Relaxed structures: Li2Ba7Pb2P12O40

In Li2Ba7Pb2P12O40, every Pb atom was replaced by Cd or Sn. Each began in the structure of Li2Ba7Pb2P12O40, and the atoms and the lattice relaxed within its symmetry.

Li2Ba7Pb2P12O40 (P-1), relaxed in r2SCAN (our DFT code):
{"group": "P-1", "cell": {"a": 7.594, "b": 7.852, "c": 15.86, "alpha": 80.29, "beta": 84.44, "gamma": 78.45}, "sites": [["Ba", "1a", 0, 0, 0], ["Ba", "2i", 0.1623, 0.0087, 0.2452], ["Ba", "2i", 0.2395, 0.6489, 0.4925], ["Ba", "2i", 0.4061, 0.6645, 0.748], ["Li", "2i", 0.01, 0.4892, 0.3102], ["O", "2i", 0.0074, 0.1686, 0.6118], ["O", "2i", 0.0397, 0.6414, 0.7803], ["O", "2i", 0.0552, 0.5933, 0.103], ["O", "2i", 0.0952, 0.3853, 0.4282], ["O", "2i", 0.1044, 0.2735, 0.0796], ["O", "2i", 0.1759, 0.9611, 0.8231], ["O", "2i", 0.1858, 0.8572, 0.6198], ["O", "2i", 0.1882, 0.6069, 0.243], ["O", "2i", 0.2118, 0.538, 0.9127], ["O", "2i", 0.2363, 0.8215, 0.109], ["O", "2i", 0.246, 0.078, 0.4943], ["O", "2i", 0.2583, 0.428, 0.6474], ["O", "2i", 0.3122, 0.0876, 0.931], ["O", "2i", 0.3177, 0.1875, 0.3407], ["O", "2i", 0.3365, 0.2193, 0.7777], ["O", "2i", 0.3377, 0.0954, 0.6408], ["O", "2i", 0.3917, 0.5047, 0.1173], ["O", "2i", 0.4206, 0.7484, 0.3406], ["O", "2i", 0.4248, 0.3277, 0.4544], ["O", "2i", 0.4864, 0.0872, 0.1742], ["P", "2i", 0.0264, 0.5859, 0.8769], ["P", "2i", 0.1812, 0.0497, 0.5928], ["P", "2i", 0.2265, 0.6326, 0.1473], ["P", "2i", 0.2734, 0.2563, 0.4246], ["P", "2i", 0.3358, 0.0335, 0.8425], ["P", "2i", 0.3823, 0.2587, 0.6768], ["Pb", "2i", 0.3906, 0.3047, 0.0026]]}

Li2Ba7Pb2P12O40 (P-1), relaxed in PBEsol (our DFT code):
{"group": "P-1", "cell": {"a": 7.557, "b": 7.836, "c": 15.791, "alpha": 80.31, "beta": 84.53, "gamma": 78.61}, "sites": [["Ba", "1a", 0, 0, 0], ["Ba", "2i", 0.1634, 0.0086, 0.2448], ["Ba", "2i", 0.2392, 0.6473, 0.4927], ["Ba", "2i", 0.4035, 0.6673, 0.749], ["Li", "2i", 0.0101, 0.4882, 0.3102], ["O", "2i", 0.004, 0.1659, 0.6118], ["O", "2i", 0.0385, 0.6452, 0.7792], ["O", "2i", 0.0549, 0.5921, 0.1022], ["O", "2i", 0.0936, 0.3876, 0.4287], ["O", "2i", 0.1048, 0.2695, 0.0793], ["O", "2i", 0.1749, 0.96, 0.8227], ["O", "2i", 0.1871, 0.8534, 0.6192], ["O", "2i", 0.1887, 0.6072, 0.2437], ["O", "2i", 0.2145, 0.5413, 0.9121], ["O", "2i", 0.2357, 0.8234, 0.1084], ["O", "2i", 0.2464, 0.0773, 0.4933], ["O", "2i", 0.2603, 0.4297, 0.6476], ["O", "2i", 0.3123, 0.085, 0.9328], ["O", "2i", 0.3182, 0.1912, 0.339], ["O", "2i", 0.3378, 0.0937, 0.6415], ["O", "2i", 0.3396, 0.2197, 0.7789], ["O", "2i", 0.3948, 0.5052, 0.1168], ["O", "2i", 0.416, 0.7508, 0.3412], ["O", "2i", 0.4259, 0.3304, 0.4551], ["O", "2i", 0.4843, 0.0904, 0.1733], ["P", "2i", 0.0264, 0.5888, 0.8768], ["P", "2i", 0.1804, 0.0478, 0.5925], ["P", "2i", 0.2271, 0.6329, 0.1471], ["P", "2i", 0.2737, 0.2584, 0.4243], ["P", "2i", 0.3366, 0.032, 0.8431], ["P", "2i", 0.3847, 0.2586, 0.6769], ["Pb", "2i", 0.3912, 0.3055, 0.0026]]}

Li2Ba7Pb2P12O40 (P-1), relaxed in r2SCAN+rVV10 (our DFT code):
{"group": "P-1", "cell": {"a": 7.547, "b": 7.74, "c": 15.811, "alpha": 80.18, "beta": 84.31, "gamma": 78.32}, "sites": [["Ba", "1a", 0, 0, 0], ["Ba", "2i", 0.1596, 0.0118, 0.2449], ["Ba", "2i", 0.2388, 0.6505, 0.4926], ["Ba", "2i", 0.4078, 0.6587, 0.7476], ["Li", "2i", 0.0095, 0.493, 0.3107], ["O", "2i", 0.0094, 0.1746, 0.6134], ["O", "2i", 0.0418, 0.6359, 0.7806], ["O", "2i", 0.0541, 0.6005, 0.1017], ["O", "2i", 0.0957, 0.3865, 0.4288], ["O", "2i", 0.1051, 0.2743, 0.0798], ["O", "2i", 0.1756, 0.9594, 0.8231], ["O", "2i", 0.1788, 0.8543, 0.6224], ["O", "2i", 0.1898, 0.6092, 0.2424], ["O", "2i", 0.2139, 0.535, 0.914], ["O", "2i", 0.2419, 0.8268, 0.1082], ["O", "2i", 0.2445, 0.073, 0.495], ["O", "2i", 0.2585, 0.4279, 0.6463], ["O", "2i", 0.3152, 0.0833, 0.9318], ["O", "2i", 0.318, 0.1853, 0.3407], ["O", "2i", 0.338, 0.2201, 0.778], ["O", "2i", 0.3421, 0.09, 0.6411], ["O", "2i", 0.3926, 0.5043, 0.1162], ["O", "2i", 0.4173, 0.7482, 0.3405], ["O", "2i", 0.4275, 0.324, 0.4552], ["O", "2i", 0.4841, 0.0918, 0.1748], ["P", "2i", 0.0279, 0.5821, 0.8778], ["P", "2i", 0.1805, 0.0484, 0.5942], ["P", "2i", 0.2279, 0.6358, 0.1463], ["P", "2i", 0.2741, 0.2541, 0.4251], ["P", "2i", 0.3373, 0.031, 0.8426], ["P", "2i", 0.3845, 0.2573, 0.6766], ["Pb", "2i", 0.3975, 0.2991, 0.0045]]}

Li2Ba7Pb2P12O40 (P-1), relaxed in HSE06 (our DFT code):
{"group": "P-1", "cell": {"a": 7.621, "b": 7.991, "c": 15.846, "alpha": 80.57, "beta": 84.7, "gamma": 78.74}, "sites": [["Ba", "1a", 0, 0, 0], ["Ba", "2i", 0.1678, 0.003, 0.2459], ["Ba", "2i", 0.2403, 0.6465, 0.4921], ["Ba", "2i", 0.4028, 0.6756, 0.7488], ["Li", "2i", 0.0097, 0.4829, 0.3096], ["O", "2i", 0.0029, 0.1562, 0.6085], ["O", "2i", 0.0361, 0.6513, 0.7796], ["O", "2i", 0.0563, 0.5816, 0.1051], ["O", "2i", 0.0934, 0.3836, 0.4269], ["O", "2i", 0.1034, 0.2714, 0.0788], ["O", "2i", 0.1753, 0.9648, 0.8231], ["O", "2i", 0.1807, 0.6073, 0.2446], ["O", "2i", 0.1993, 0.8603, 0.6147], ["O", "2i", 0.2098, 0.5448, 0.9107], ["O", "2i", 0.227, 0.8139, 0.1101], ["O", "2i", 0.2483, 0.086, 0.4926], ["O", "2i", 0.2586, 0.4296, 0.649], ["O", "2i", 0.3073, 0.095, 0.9302], ["O", "2i", 0.318, 0.1924, 0.3398], ["O", "2i", 0.3292, 0.1045, 0.6403], ["O", "2i", 0.3335, 0.2198, 0.7774], ["O", "2i", 0.3894, 0.5051, 0.1212], ["O", "2i", 0.42, 0.3348, 0.4535], ["O", "2i", 0.425, 0.749, 0.3405], ["O", "2i", 0.4899, 0.0784, 0.1736], ["P", "2i", 0.0244, 0.5931, 0.8757], ["P", "2i", 0.1824, 0.0507, 0.59], ["P", "2i", 0.2225, 0.6285, 0.1494], ["P", "2i", 0.2722, 0.2603, 0.4237], ["P", "2i", 0.3329, 0.0389, 0.8421], ["P", "2i", 0.3786, 0.2616, 0.6771], ["Pb", "2i", 0.38, 0.3138, 0.9996]]}

Li2Ba7Pb2P12O40 (P-1), relaxed in vdW-DF-cx (SIESTA):
{"group": "P-1", "cell": {"a": 7.56, "b": 7.604, "c": 15.92, "alpha": 79.95, "beta": 83.65, "gamma": 77.65}, "sites": [["Ba", "1a", 0, 0, 0], ["Ba", "2i", 0.1558, 0.0208, 0.244], ["Ba", "2i", 0.2334, 0.6622, 0.4933], ["Ba", "2i", 0.4104, 0.6464, 0.7476], ["Li", "2i", 0.0076, 0.5212, 0.312], ["O", "2i", 0.0164, 0.197, 0.6222], ["O", "2i", 0.0437, 0.6219, 0.7782], ["O", "2i", 0.0579, 0.6129, 0.0974], ["O", "2i", 0.0925, 0.4012, 0.4307], ["O", "2i", 0.1077, 0.2674, 0.0837], ["O", "2i", 0.164, 0.8551, 0.628], ["O", "2i", 0.175, 0.9519, 0.8194], ["O", "2i", 0.2077, 0.6082, 0.2389], ["O", "2i", 0.2164, 0.5295, 0.9136], ["O", "2i", 0.2329, 0.0707, 0.4961], ["O", "2i", 0.2541, 0.8397, 0.104], ["O", "2i", 0.2688, 0.4324, 0.6418], ["O", "2i", 0.3154, 0.188, 0.3408], ["O", "2i", 0.3179, 0.0704, 0.9312], ["O", "2i", 0.337, 0.2241, 0.7768], ["O", "2i", 0.3597, 0.0788, 0.6382], ["O", "2i", 0.4027, 0.7536, 0.3397], ["O", "2i", 0.4059, 0.5061, 0.1078], ["O", "2i", 0.4301, 0.3251, 0.4573], ["O", "2i", 0.4783, 0.103, 0.179], ["P", "2i", 0.0283, 0.5764, 0.8772], ["P", "2i", 0.1786, 0.0535, 0.5982], ["P", "2i", 0.2377, 0.6413, 0.1414], ["P", "2i", 0.2725, 0.2597, 0.4259], ["P", "2i", 0.3385, 0.0237, 0.8396], ["P", "2i", 0.395, 0.2547, 0.6743], ["Pb", "2i", 0.4107, 0.2847, 0.0062]]}

Li2Ba7Cd2P12O40 (P-1), relaxed in PBEsol (our DFT code):
{"group": "P-1", "cell": {"a": 7.489, "b": 7.805, "c": 15.765, "alpha": 81.6, "beta": 84.31, "gamma": 79.79}, "sites": [["Ba", "1a", 0, 0, 0], ["Ba", "2i", 0.1694, 0.0047, 0.2442], ["Ba", "2i", 0.2375, 0.6509, 0.4953], ["Ba", "2i", 0.4005, 0.6788, 0.7531], ["Cd", "2i", 0.3534, 0.3473, 0.9876], ["Li", "2i", 0.0358, 0.4765, 0.307], ["O", "2i", 0.0003, 0.1776, 0.6167], ["O", "2i", 0.0273, 0.6592, 0.7769], ["O", "2i", 0.0623, 0.5761, 0.1024], ["O", "2i", 0.099, 0.3871, 0.4267], ["O", "2i", 0.1238, 0.2541, 0.0815], ["O", "2i", 0.1659, 0.9831, 0.8295], ["O", "2i", 0.1776, 0.8637, 0.6237], ["O", "2i", 0.2022, 0.5742, 0.9081], ["O", "2i", 0.2341, 0.8153, 0.1116], ["O", "2i", 0.2367, 0.0801, 0.4963], ["O", "2i", 0.2499, 0.5519, 0.2313], ["O", "2i", 0.2626, 0.4412, 0.649], ["O", "2i", 0.3181, 0.1152, 0.934], ["O", "2i", 0.328, 0.1802, 0.3433], ["O", "2i", 0.3364, 0.105, 0.6429], ["O", "2i", 0.3389, 0.2396, 0.7797], ["O", "2i", 0.4111, 0.5167, 0.0844], ["O", "2i", 0.4125, 0.7389, 0.3412], ["O", "2i", 0.4273, 0.3285, 0.4612], ["O", "2i", 0.4916, 0.07, 0.1756], ["P", "2i", 0.0135, 0.6092, 0.8744], ["P", "2i", 0.1747, 0.0568, 0.5965], ["P", "2i", 0.2479, 0.6187, 0.1363], ["P", "2i", 0.2769, 0.2551, 0.4272], ["P", "2i", 0.3349, 0.0551, 0.8451], ["P", "2i", 0.3864, 0.2727, 0.6777]]}

Li2Ba7Cd2P12O40 (P-1), relaxed in r2SCAN+rVV10 (our DFT code):
{"group": "P-1", "cell": {"a": 7.553, "b": 7.674, "c": 15.483, "alpha": 79.92, "beta": 84.83, "gamma": 79.31}, "sites": [["Ba", "1a", 0, 0, 0], ["Ba", "2i", 0.1539, 0.0298, 0.2438], ["Ba", "2i", 0.2313, 0.6507, 0.5006], ["Ba", "2i", 0.402, 0.6543, 0.7578], ["Cd", "2i", 0.3774, 0.3132, 0.0089], ["Li", "2i", 0.0311, 0.5123, 0.3057], ["O", "2i", 0.0184, 0.1947, 0.6204], ["O", "2i", 0.039, 0.623, 0.7775], ["O", "2i", 0.0656, 0.6063, 0.0988], ["O", "2i", 0.1034, 0.3923, 0.4234], ["O", "2i", 0.1052, 0.2759, 0.0838], ["O", "2i", 0.1607, 0.8649, 0.629], ["O", "2i", 0.192, 0.9662, 0.8298], ["O", "2i", 0.2082, 0.5289, 0.9138], ["O", "2i", 0.2356, 0.0791, 0.4977], ["O", "2i", 0.2408, 0.8395, 0.1132], ["O", "2i", 0.2504, 0.5644, 0.2325], ["O", "2i", 0.2887, 0.419, 0.656], ["O", "2i", 0.3257, 0.0968, 0.9422], ["O", "2i", 0.3306, 0.1834, 0.3412], ["O", "2i", 0.3494, 0.0835, 0.6461], ["O", "2i", 0.3902, 0.7665, 0.3483], ["O", "2i", 0.3998, 0.1961, 0.7839], ["O", "2i", 0.4104, 0.5391, 0.0839], ["O", "2i", 0.4282, 0.3267, 0.461], ["O", "2i", 0.4759, 0.1233, 0.1458], ["P", "2i", 0.0235, 0.5751, 0.8774], ["P", "2i", 0.1782, 0.0579, 0.5997], ["P", "2i", 0.2509, 0.6389, 0.1357], ["P", "2i", 0.2792, 0.2571, 0.4253], ["P", "2i", 0.358, 0.0245, 0.8566], ["P", "2i", 0.415, 0.2451, 0.6793]]}

Li2Ba7Cd2P12O40 (P-1), relaxed in vdW-DF-cx (SIESTA):
{"group": "P-1", "cell": {"a": 7.56, "b": 7.567, "c": 15.542, "alpha": 80.16, "beta": 84.39, "gamma": 78.72}, "sites": [["Ba", "1a", 0, 0, 0], ["Ba", "2i", 0.1555, 0.0318, 0.2427], ["Ba", "2i", 0.2282, 0.6606, 0.4993], ["Ba", "2i", 0.4029, 0.6498, 0.7582], ["Cd", "2i", 0.383, 0.3071, 0.0098], ["Li", "2i", 0.0176, 0.5358, 0.3082], ["O", "2i", 0.0187, 0.2057, 0.6272], ["O", "2i", 0.0409, 0.6167, 0.7769], ["O", "2i", 0.0651, 0.6151, 0.095], ["O", "2i", 0.0985, 0.4017, 0.4264], ["O", "2i", 0.1098, 0.2692, 0.0844], ["O", "2i", 0.1525, 0.8616, 0.6332], ["O", "2i", 0.1884, 0.9637, 0.828], ["O", "2i", 0.2105, 0.53, 0.9157], ["O", "2i", 0.2267, 0.0744, 0.4986], ["O", "2i", 0.246, 0.5733, 0.2333], ["O", "2i", 0.2522, 0.8475, 0.1083], ["O", "2i", 0.2825, 0.4264, 0.651], ["O", "2i", 0.3278, 0.0884, 0.944], ["O", "2i", 0.3295, 0.1845, 0.3413], ["O", "2i", 0.358, 0.0753, 0.6456], ["O", "2i", 0.3869, 0.7627, 0.346], ["O", "2i", 0.3869, 0.2121, 0.7845], ["O", "2i", 0.418, 0.531, 0.0856], ["O", "2i", 0.4288, 0.3266, 0.4649], ["O", "2i", 0.4706, 0.1225, 0.1535], ["P", "2i", 0.0239, 0.5731, 0.8782], ["P", "2i", 0.1753, 0.0589, 0.6029], ["P", "2i", 0.2528, 0.6428, 0.1349], ["P", "2i", 0.2773, 0.2606, 0.4267], ["P", "2i", 0.3561, 0.0253, 0.8542], ["P", "2i", 0.4132, 0.2494, 0.6778]]}

Li2Ba7Sn2P12O40 (P-1), relaxed in PBEsol (our DFT code):
{"group": "P-1", "cell": {"a": 7.541, "b": 7.814, "c": 15.926, "alpha": 80.75, "beta": 84.0, "gamma": 79.91}, "sites": [["Ba", "1a", 0, 0, 0], ["Ba", "2i", 0.1693, 0.0046, 0.2463], ["Ba", "2i", 0.241, 0.6494, 0.4918], ["Ba", "2i", 0.3866, 0.684, 0.7503], ["Li", "2i", 0.0114, 0.4911, 0.3112], ["O", "2i", 0.001, 0.8353, 0.3914], ["O", "2i", 0.0176, 0.6489, 0.783], ["O", "2i", 0.0775, 0.5911, 0.0988], ["O", "2i", 0.0973, 0.3863, 0.4275], ["O", "2i", 0.1104, 0.277, 0.0708], ["O", "2i", 0.1533, 0.6482, 0.2433], ["O", "2i", 0.1646, 0.9659, 0.8306], ["O", "2i", 0.1836, 0.8565, 0.6184], ["O", "2i", 0.2029, 0.5363, 0.9084], ["O", "2i", 0.2443, 0.0771, 0.4916], ["O", "2i", 0.2443, 0.8346, 0.106], ["O", "2i", 0.2549, 0.4402, 0.6443], ["O", "2i", 0.3049, 0.1189, 0.9278], ["O", "2i", 0.3142, 0.2359, 0.7746], ["O", "2i", 0.3259, 0.1926, 0.3394], ["O", "2i", 0.3311, 0.104, 0.6383], ["O", "2i", 0.4052, 0.5201, 0.1383], ["O", "2i", 0.4249, 0.7381, 0.3391], ["O", "2i", 0.4263, 0.3317, 0.4576], ["O", "2i", 0.4962, 0.0629, 0.1795], ["P", "2i", 0.0095, 0.5863, 0.8789], ["P", "2i", 0.1761, 0.0507, 0.5902], ["P", "2i", 0.2306, 0.6495, 0.1517], ["P", "2i", 0.2764, 0.2592, 0.4243], ["P", "2i", 0.3261, 0.0522, 0.8408], ["P", "2i", 0.3748, 0.2707, 0.6748], ["Sn", "2i", 0.3726, 0.3296, 0.9877]]}

Li2Ba7Sn2P12O40 (P-1), relaxed in r2SCAN+rVV10 (our DFT code):
{"group": "P-1", "cell": {"a": 7.56, "b": 7.718, "c": 15.807, "alpha": 80.7, "beta": 84.37, "gamma": 79.11}, "sites": [["Ba", "1a", 0, 0, 0], ["Ba", "2i", 0.1602, 0.0089, 0.2456], ["Ba", "2i", 0.2412, 0.6519, 0.4908], ["Ba", "2i", 0.3989, 0.6763, 0.7497], ["Li", "2i", 0.0034, 0.493, 0.3127], ["O", "2i", 0.0083, 0.1731, 0.6101], ["O", "2i", 0.0364, 0.6395, 0.7842], ["O", "2i", 0.0537, 0.6049, 0.1004], ["O", "2i", 0.0972, 0.3831, 0.4286], ["O", "2i", 0.1094, 0.2837, 0.0732], ["O", "2i", 0.1501, 0.6433, 0.2449], ["O", "2i", 0.1734, 0.9644, 0.8312], ["O", "2i", 0.1789, 0.8556, 0.6218], ["O", "2i", 0.2102, 0.535, 0.916], ["O", "2i", 0.2436, 0.8297, 0.1082], ["O", "2i", 0.2476, 0.0714, 0.4939], ["O", "2i", 0.258, 0.4356, 0.6439], ["O", "2i", 0.3082, 0.1152, 0.9316], ["O", "2i", 0.3205, 0.2346, 0.7771], ["O", "2i", 0.3207, 0.1851, 0.3401], ["O", "2i", 0.3379, 0.0962, 0.641], ["O", "2i", 0.3786, 0.5004, 0.1354], ["O", "2i", 0.4226, 0.7413, 0.3366], ["O", "2i", 0.4275, 0.3254, 0.4557], ["O", "2i", 0.4892, 0.0668, 0.175], ["P", "2i", 0.0233, 0.5781, 0.8803], ["P", "2i", 0.18, 0.0496, 0.5927], ["P", "2i", 0.2186, 0.6453, 0.1521], ["P", "2i", 0.2754, 0.2537, 0.4248], ["P", "2i", 0.3324, 0.0493, 0.8445], ["P", "2i", 0.3789, 0.2659, 0.6769], ["Sn", "2i", 0.3739, 0.3198, 0.0003]]}

Li2Ba7Sn2P12O40 (P-1), relaxed in HSE06 (our DFT code):
{"group": "P-1", "cell": {"a": 7.604, "b": 7.973, "c": 15.999, "alpha": 80.91, "beta": 84.09, "gamma": 79.9}, "sites": [["Ba", "1a", 0, 0, 0], ["Ba", "2i", 0.1733, 0.9996, 0.2486], ["Ba", "2i", 0.2422, 0.6482, 0.4917], ["Ba", "2i", 0.3859, 0.6896, 0.7503], ["Li", "2i", 0.012, 0.4874, 0.3106], ["O", "2i", 0.0023, 0.8448, 0.3953], ["O", "2i", 0.0112, 0.655, 0.784], ["O", "2i", 0.088, 0.5793, 0.1019], ["O", "2i", 0.0982, 0.3827, 0.4255], ["O", "2i", 0.1072, 0.2807, 0.0687], ["O", "2i", 0.147, 0.6468, 0.2449], ["O", "2i", 0.1665, 0.9697, 0.8305], ["O", "2i", 0.1953, 0.532, 0.9061], ["O", "2i", 0.1957, 0.8638, 0.6141], ["O", "2i", 0.2352, 0.8278, 0.1093], ["O", "2i", 0.2469, 0.0859, 0.4908], ["O", "2i", 0.2529, 0.4398, 0.6459], ["O", "2i", 0.3003, 0.1264, 0.9248], ["O", "2i", 0.3099, 0.2335, 0.7729], ["O", "2i", 0.3219, 0.1148, 0.6366], ["O", "2i", 0.3273, 0.1942, 0.3402], ["O", "2i", 0.4063, 0.5275, 0.1454], ["O", "2i", 0.4214, 0.3357, 0.4561], ["O", "2i", 0.4337, 0.7377, 0.3396], ["O", "2i", 0.4996, 0.9469, 0.8204], ["P", "2i", 0.0043, 0.5885, 0.878], ["P", "2i", 0.1782, 0.0536, 0.5874], ["P", "2i", 0.2293, 0.6472, 0.1553], ["P", "2i", 0.276, 0.2612, 0.4236], ["P", "2i", 0.3232, 0.0574, 0.8394], ["P", "2i", 0.3689, 0.2728, 0.6746], ["Sn", "2i", 0.3618, 0.333, 0.9843]]}

Li2Ba7Sn2P12O40 (P-1), relaxed in vdW-DF-cx (SIESTA):
{"group": "P-1", "cell": {"a": 7.547, "b": 7.592, "c": 15.913, "alpha": 80.28, "beta": 83.54, "gamma": 77.47}, "sites": [["Ba", "1a", 0, 0, 0], ["Ba", "2i", 0.1537, 0.0211, 0.2437], ["Ba", "2i", 0.2338, 0.6644, 0.4923], ["Ba", "2i", 0.4134, 0.6504, 0.7487], ["Li", "2i", 0.0042, 0.524, 0.3127], ["O", "2i", 0.018, 0.1991, 0.6235], ["O", "2i", 0.048, 0.621, 0.7803], ["O", "2i", 0.0554, 0.6155, 0.0973], ["O", "2i", 0.0909, 0.4017, 0.4306], ["O", "2i", 0.1102, 0.2719, 0.0811], ["O", "2i", 0.1656, 0.8569, 0.6286], ["O", "2i", 0.1745, 0.951, 0.823], ["O", "2i", 0.2062, 0.6049, 0.239], ["O", "2i", 0.2162, 0.5268, 0.9169], ["O", "2i", 0.2298, 0.071, 0.4958], ["O", "2i", 0.2511, 0.8405, 0.1056], ["O", "2i", 0.2722, 0.4369, 0.6393], ["O", "2i", 0.3105, 0.0905, 0.9295], ["O", "2i", 0.3141, 0.1864, 0.3406], ["O", "2i", 0.3247, 0.2303, 0.7745], ["O", "2i", 0.3629, 0.0819, 0.6356], ["O", "2i", 0.402, 0.753, 0.3372], ["O", "2i", 0.4036, 0.5045, 0.1069], ["O", "2i", 0.4293, 0.3239, 0.4571], ["O", "2i", 0.4794, 0.0911, 0.18], ["P", "2i", 0.0288, 0.5728, 0.8788], ["P", "2i", 0.1799, 0.0551, 0.5982], ["P", "2i", 0.2368, 0.6418, 0.1415], ["P", "2i", 0.2711, 0.2594, 0.4257], ["P", "2i", 0.3356, 0.0317, 0.84], ["P", "2i", 0.3946, 0.2579, 0.6736], ["Sn", "2i", 0.3963, 0.2948, 0.004]]}
